Relaxed structures: ScFeIn5

In ScFeIn5, one Fe atom in 4 was replaced by Cr or Ru. All runs used one cell of 28 atoms, in which the atoms and the lattice relaxed.

ScFeIn5 (Pmmm), spin-polarized, relaxed in r2SCAN:
{"group": "Pmmm", "cell": {"a": 4.537, "b": 4.543, "c": 7.382}, "sites": [["Fe", "1c", 0, 0, 0.5], ["In", "1f", 0.5, 0.5, 0], ["In", "2r", 0, 0.5, 0.2984], ["In", "2s", 0.5, 0, 0.2984], ["Sc", "1a", 0, 0, 0]]}

ScFeIn5 (Pmmm), spin-polarized, relaxed in PBEsol:
{"group": "Pmmm", "cell": {"a": 4.472, "b": 4.476, "c": 7.291}, "sites": [["Fe", "1c", 0, 0, 0.5], ["In", "1f", 0.5, 0.5, 0], ["In", "2r", 0, 0.5, 0.3001], ["In", "2s", 0.5, 0, 0.3], ["Sc", "1a", 0, 0, 0]]}

ScFeIn5 (Pmmm), spin-polarized, relaxed in HSE06:
{"group": "Pmmm", "cell": {"a": 4.58, "b": 4.592, "c": 7.386}, "sites": [["Fe", "1c", 0, 0, 0.5], ["In", "1f", 0.5, 0.5, 0], ["In", "2r", 0, 0.5, 0.2955], ["In", "2s", 0.5, 0, 0.2955], ["Sc", "1a", 0, 0, 0]]}

ScFeIn5 (Pmmm), spin-polarized, relaxed in HISS:
{"group": "Pmmm", "cell": {"a": 4.599, "b": 4.617, "c": 7.298}, "sites": [["Fe", "1c", 0, 0, 0.5], ["In", "1f", 0.5, 0.5, 0], ["In", "2r", 0, 0.5, 0.2935], ["In", "2s", 0.5, 0, 0.2932], ["Sc", "1a", 0, 0, 0]]}

Cr substituting for Fe in ScFeIn5 (Pmmm), 1 in 4, spin-polarized, relaxed in r2SCAN:
{"group": "Cmmm", "cell": {"a": 9.151, "b": 14.741, "c": 9.158}, "sites": [["Cr", "2a", 0, 0, 0], ["Fe", "2b", 0, 0.5, 0], ["Fe", "2c", 0, 0.5, 0.5], ["Fe", "2d", 0, 0, 0.5], ["In", "8m", 0.25, 0.25, 0.2506], ["In", "8n", 0, 0.1022, 0.2561], ["In", "8n", 0, 0.3985, 0.2489], ["In", "8p", 0.2433, 0.3975, 0], ["In", "8q", 0.2496, 0.1011, 0.5], ["Sc", "4i", 0, 0.2423, 0], ["Sc", "4j", 0, 0.2526, 0.5]]}

Cr substituting for Fe in ScFeIn5 (Pmmm), 1 in 4, spin-polarized, relaxed in PBEsol:
{"group": "Cmmm", "cell": {"a": 9.005, "b": 14.586, "c": 9.002}, "sites": [["Cr", "2a", 0, 0, 0], ["Fe", "2b", 0, 0.5, 0], ["Fe", "2c", 0, 0.5, 0.5], ["Fe", "2d", 0, 0, 0.5], ["In", "8m", 0.25, 0.25, 0.2509], ["In", "8n", 0, 0.1012, 0.2553], ["In", "8n", 0, 0.4, 0.2495], ["In", "8p", 0.2445, 0.3986, 0], ["In", "8q", 0.2497, 0.0999, 0.5], ["Sc", "4i", 0, 0.2447, 0], ["Sc", "4j", 0, 0.2526, 0.5]]}

Cr substituting for Fe in ScFeIn5 (Pmmm), 1 in 4, spin-polarized, relaxed in HSE06:
{"group": "Cmmm", "cell": {"a": 9.218, "b": 14.779, "c": 9.264}, "sites": [["Cr", "2a", 0, 0, 0], ["Fe", "2b", 0, 0.5, 0], ["Fe", "2c", 0, 0.5, 0.5], ["Fe", "2d", 0, 0, 0.5], ["In", "8m", 0.25, 0.25, 0.2495], ["In", "8n", 0, 0.1034, 0.2557], ["In", "8n", 0, 0.3965, 0.2468], ["In", "8p", 0.2434, 0.3963, 0], ["In", "8q", 0.2491, 0.1028, 0.5], ["Sc", "4i", 0, 0.2413, 0], ["Sc", "4j", 0, 0.2544, 0.5]]}

Cr substituting for Fe in ScFeIn5 (Pmmm), 1 in 4, spin-polarized, relaxed in HISS:
{"group": "Cmmm", "cell": {"a": 9.27, "b": 14.584, "c": 9.31}, "sites": [["Cr", "2a", 0, 0, 0], ["Fe", "2b", 0, 0.5, 0], ["Fe", "2c", 0, 0.5, 0.5], ["Fe", "2d", 0, 0, 0.5], ["In", "8m", 0.25, 0.25, 0.2498], ["In", "8n", 0, 0.1043, 0.2558], ["In", "8n", 0, 0.3957, 0.2455], ["In", "8p", 0.2432, 0.3957, 0], ["In", "8q", 0.2491, 0.1035, 0.5], ["Sc", "4i", 0, 0.241, 0], ["Sc", "4j", 0, 0.2556, 0.5]]}

Ru substituting for Fe in ScFeIn5 (Pmmm), 1 in 4, spin-polarized, relaxed in r2SCAN:
{"group": "Cmmm", "cell": {"a": 9.093, "b": 14.741, "c": 9.094}, "sites": [["Fe", "2b", 0, 0.5, 0], ["Fe", "2c", 0, 0.5, 0.5], ["Fe", "2d", 0, 0, 0.5], ["In", "8m", 0.25, 0.25, 0.2494], ["In", "8n", 0, 0.1014, 0.2513], ["In", "8n", 0, 0.3992, 0.2494], ["In", "8p", 0.2485, 0.3988, 0], ["In", "8q", 0.2496, 0.1011, 0.5], ["Ru", "2a", 0, 0, 0], ["Sc", "4i", 0, 0.2483, 0], ["Sc", "4j", 0, 0.2502, 0.5]]}

Ru substituting for Fe in ScFeIn5 (Pmmm), 1 in 4, spin-polarized, relaxed in PBEsol:
{"group": "Cmmm", "cell": {"a": 8.978, "b": 14.573, "c": 8.972}, "sites": [["Fe", "2b", 0, 0.5, 0], ["Fe", "2c", 0, 0.5, 0.5], ["Fe", "2d", 0, 0, 0.5], ["In", "8m", 0.25, 0.25, 0.2499], ["In", "8n", 0, 0.101, 0.2536], ["In", "8n", 0, 0.4001, 0.2499], ["In", "8p", 0.2466, 0.399, 0], ["In", "8q", 0.2499, 0.0998, 0.5], ["Ru", "2a", 0, 0, 0], ["Sc", "4i", 0, 0.2483, 0], ["Sc", "4j", 0, 0.251, 0.5]]}

Ru substituting for Fe in ScFeIn5 (Pmmm), 1 in 4, spin-polarized, relaxed in HSE06 (doubtful):
{"group": "Cmmm", "cell": {"a": 9.172, "b": 14.787, "c": 9.176}, "sites": [["Fe", "2b", 0, 0.5, 0], ["Fe", "2c", 0, 0.5, 0.5], ["Fe", "2d", 0, 0, 0.5], ["In", "8m", 0.25, 0.25, 0.2482], ["In", "8n", 0, 0.1033, 0.2451], ["In", "8n", 0, 0.3985, 0.2512], ["In", "8p", 0.2451, 0.1025, 0], ["In", "8q", 0.248, 0.3971, 0.5], ["Ru", "2a", 0, 0, 0], ["Sc", "4i", 0, 0.2569, 0], ["Sc", "4j", 0, 0.2437, 0.5]]}

Ru substituting for Fe in ScFeIn5 (Pmmm), 1 in 4, spin-polarized, relaxed in HISS (doubtful):
{"group": "Cmmm", "cell": {"a": 9.234, "b": 14.496, "c": 9.26}, "sites": [["Fe", "2b", 0, 0.5, 0], ["Fe", "2c", 0, 0.5, 0.5], ["Fe", "2d", 0, 0, 0.5], ["In", "8m", 0.25, 0.25, 0.2495], ["In", "8n", 0, 0.1044, 0.2426], ["In", "8n", 0, 0.3971, 0.2549], ["In", "8p", 0.243, 0.1033, 0], ["In", "8q", 0.247, 0.3962, 0.5], ["Ru", "2a", 0, 0, 0], ["Sc", "4i", 0, 0.2632, 0], ["Sc", "4j", 0, 0.2415, 0.5]]}
